Relaxed structures: Ba3HfTi2O9

In Ba3HfTi2O9, one Ti atom in 4 was replaced by V or Ni. All runs used one cell of 30 atoms, in which the atoms and the lattice relaxed.

V substituting for Ti in Ba3HfTi2O9 (Pmm2), 1 in 4, spin-polarized, relaxed in PBE (VASP):
30
Lattice="-4.095 -0.0009 -4.1933 4.095 -0.0009 -4.1933 0 -12.1395 -0.0025" pbc="T T T"
O 0 -6.071 -8.152
Hf 0 -12.139 -8.082
O 0 -10.011 -8.14
O 0 -2.115 -8.126
V 0 -8.059 -7.928
Ti 0 -4.11 -7.941
O 0 -8.039 -6.206
O 0 -4.099 -6.119
O 0 -12.127 -6
Ba -2.046 -2.11 -5.952
Ba 2.046 -2.11 -5.952
Ba -2.05 -10.045 -5.946
Ba 2.05 -10.045 -5.946
Ba -2.051 -6.064 -5.904
Ba 2.051 -6.064 -5.904
O 0 -6.082 -3.954
O 0 -10.015 -3.943
O -2.033 -8.064 -3.915
O 2.033 -8.064 -3.915
O -2.038 -4.08 -3.919
O 2.038 -4.08 -3.919
O 0 -2.116 -3.931
O -2.046 -0.002 -3.9
Hf 0 0 -3.887
O 2.046 -0.002 -3.9
Ti 0 -8.052 -3.689
Ti 0 -4.088 -3.745
O 0 -8.053 -1.878
O 0 -4.095 -1.921
O 0 -12.123 -1.807
